Relaxed structures: KBC

In KBC, a fraction x of the B atoms was replaced by Ga. Every composition used one cell of 12 atoms with 4 of these sites, and the atoms and the lattice relaxed.

KBC (P63/mmc), relaxed in SG4 (VASP):
{"group": "P6_3/mmc", "cell": {"a": 2.846, "c": 9.683}, "sites": [["B", "2c", "1/3", "2/3", 0.25], ["C", "2d", "1/3", "2/3", 0.75], ["K", "2a", 0, 0, 0]]}

KBC (P63/mmc), relaxed in HSEsol (our DFT code):
{"group": "P6_3/mmc", "cell": {"a": 2.833, "c": 9.693}, "sites": [["B", "2c", "1/3", "2/3", 0.25], ["C", "2d", "1/3", "2/3", 0.75], ["K", "2a", 0, 0, 0]]}

K4GaB3C4 (Imm2), relaxed in PBEsol (our DFT code):
{"group": "Imm2", "cell": {"a": 2.947, "b": 19.805, "c": 5.293}, "sites": [["B", "2a", 0, 0, 0.6679], ["B", "4d", 0, 0.2496, 0.3288], ["C", "2a", 0, 0, 0.38], ["C", "2b", 0, 0.5, 0.3006], ["C", "4d", 0, 0.2504, 0.6677], ["Ga", "2b", 0, 0.5, 0.6585], ["K", "4d", 0, 0.1326, 0.994], ["K", "4d", 0, 0.3726, 0.006]]}

K4GaB3C4 (Imm2), relaxed in HSE06 (our DFT code):
{"group": "Imm2", "cell": {"a": 2.974, "b": 20.034, "c": 5.282}, "sites": [["B", "2a", 0, 0, 0.6645], ["B", "4d", 0, 0.2495, 0.3306], ["C", "2a", 0, 0, 0.3754], ["C", "2b", 0, 0.5, 0.2997], ["C", "4d", 0, 0.2503, 0.6679], ["Ga", "2b", 0, 0.5, 0.66], ["K", "4d", 0, 0.1312, 0.9952], ["K", "4d", 0, 0.3744, 0.0065]]}

K2GaBC2 (C2/m), relaxed in PBEsol (our DFT code):
{"group": "C2/m", "cell": {"a": 20.859, "b": 3.096, "c": 5.536, "beta": 105.11}, "sites": [["B", "4i", 0.1241, 0.5, 0.29], ["C", "4i", 0.1238, 0, 0.4278], ["C", "4i", 0.1252, 0.5, 0.0057], ["Ga", "4i", 0.1258, 0, 0.7921], ["K", "2a", 0, 0, 0], ["K", "2d", 0, 0.5, 0.5], ["K", "4i", 0.2452, 0, 0.2617]]}

K2GaBC2 (C2/m), relaxed in SG4 (VASP):
{"group": "C2/m", "cell": {"a": 20.908, "b": 3.091, "c": 5.533, "beta": 105.06}, "sites": [["B", "4i", 0.1241, 0.5, 0.2902], ["C", "4i", 0.1239, 0, 0.4278], ["C", "4i", 0.1251, 0.5, 0.0058], ["Ga", "4i", 0.1258, 0, 0.792], ["K", "2a", 0, 0, 0], ["K", "2d", 0, 0.5, 0.5], ["K", "4i", 0.2451, 0, 0.2609]]}

K2GaBC2 (C2/m), relaxed in r2SCAN+D3(BJ) (our DFT code):
{"group": "C2/m", "cell": {"a": 20.905, "b": 3.107, "c": 5.517, "beta": 105.08}, "sites": [["B", "4i", 0.1241, 0.5, 0.2875], ["C", "4i", 0.1238, 0, 0.4278], ["C", "4i", 0.1253, 0.5, 0.0029], ["Ga", "4i", 0.1259, 0, 0.7926], ["K", "2a", 0, 0, 0], ["K", "2d", 0, 0.5, 0.5], ["K", "4i", 0.2458, 0, 0.2622]]}

K2GaBC2 (C2/m), relaxed in HSEsol (our DFT code):
{"group": "C2/m", "cell": {"a": 20.804, "b": 3.111, "c": 5.493, "beta": 105.02}, "sites": [["B", "4i", 0.124, 0.5, 0.2866], ["C", "4i", 0.1237, 0, 0.4264], ["C", "4i", 0.1254, 0.5, 0.0003], ["Ga", "4i", 0.1259, 0, 0.7929], ["K", "2a", 0, 0, 0], ["K", "2d", 0, 0.5, 0.5], ["K", "4i", 0.2453, 0, 0.2617]]}

K2GaBC2 (C2/m), relaxed in HSE06 (our DFT code):
{"group": "C2/m", "cell": {"a": 21.065, "b": 3.133, "c": 5.531, "beta": 104.83}, "sites": [["B", "4i", 0.124, 0.5, 0.2851], ["C", "4i", 0.1236, 0, 0.4251], ["C", "4i", 0.1253, 0.5, 0.9998], ["Ga", "4i", 0.1258, 0, 0.7924], ["K", "2a", 0, 0, 0], ["K", "2d", 0, 0.5, 0.5], ["K", "4i", 0.2449, 0, 0.2603]]}

K4Ga3BC4 (Imm2), unstable to distortion according to a learned potential, relaxed in PBEsol (our DFT code):
{"group": "Imm2", "cell": {"a": 3.32, "b": 20.453, "c": 5.7}, "sites": [["B", "2a", 0, 0, 0.6553], ["C", "2a", 0, 0, 0.3734], ["C", "2b", 0, 0.5, 0.3009], ["C", "4d", 0, 0.2662, 0.6668], ["Ga", "2b", 0, 0.5, 0.6682], ["Ga", "4d", 0, 0.2467, 0.334], ["K", "4d", 0, 0.1242, 0.9887], ["K", "4d", 0, 0.3814, 0.0116]]}

K4Ga3BC4 (Imm2), unstable to distortion according to a learned potential, relaxed in HSE06 (our DFT code):
{"group": "Imm2", "cell": {"a": 3.332, "b": 20.782, "c": 5.707}, "sites": [["B", "2a", 0, 0, 0.6525], ["C", "2a", 0, 0, 0.3713], ["C", "2b", 0, 0.5, 0.3004], ["C", "4d", 0, 0.2667, 0.6681], ["Ga", "2b", 0, 0.5, 0.6671], ["Ga", "4d", 0, 0.2466, 0.3352], ["K", "4d", 0, 0.1249, 0.9893], ["K", "4d", 0, 0.3816, 0.0117]]}

KGaC (P63/mmc), relaxed in r2SCAN (our DFT code):
{"group": "P6_3/mmc", "cell": {"a": 3.472, "c": 10.343}, "sites": [["C", "2c", "1/3", "2/3", 0.25], ["Ga", "2d", "1/3", "2/3", 0.75], ["K", "2a", 0, 0, 0]]}

KGaC (P63/mmc), relaxed in PBEsol (our DFT code):
{"group": "P6_3/mmc", "cell": {"a": 3.465, "c": 10.23}, "sites": [["C", "2c", "1/3", "2/3", 0.25], ["Ga", "2d", "1/3", "2/3", 0.75], ["K", "2a", 0, 0, 0]]}

KGaC (started in P63/mmc), relaxed in SG4 (VASP):
{"group": "Cmcm", "cell": {"a": 3.461, "b": 5.994, "c": 10.266}, "sites": [["C", "4c", 0, 0.3331, 0.75], ["Ga", "4c", 0, 0.3335, 0.25], ["K", "4a", 0, 0, 0]]}

KGaC (P63/mmc), relaxed in r2SCAN+D3(BJ) (our DFT code):
{"group": "P6_3/mmc", "cell": {"a": 3.459, "c": 10.244}, "sites": [["C", "2d", "1/3", "2/3", 0.75], ["Ga", "2c", "1/3", "2/3", 0.25], ["K", "2a", 0, 0, 0]]}

KGaC (P63/mmc), relaxed in HSEsol (our DFT code):
{"group": "P6_3/mmc", "cell": {"a": 3.447, "c": 10.244}, "sites": [["C", "2c", "1/3", "2/3", 0.25], ["Ga", "2d", "1/3", "2/3", 0.75], ["K", "2a", 0, 0, 0]]}

KGaC (P63/mmc), relaxed in HSE06 (our DFT code):
{"group": "P6_3/mmc", "cell": {"a": 3.475, "c": 10.398}, "sites": [["C", "2c", "1/3", "2/3", 0.25], ["Ga", "2d", "1/3", "2/3", 0.75], ["K", "2a", 0, 0, 0]]}
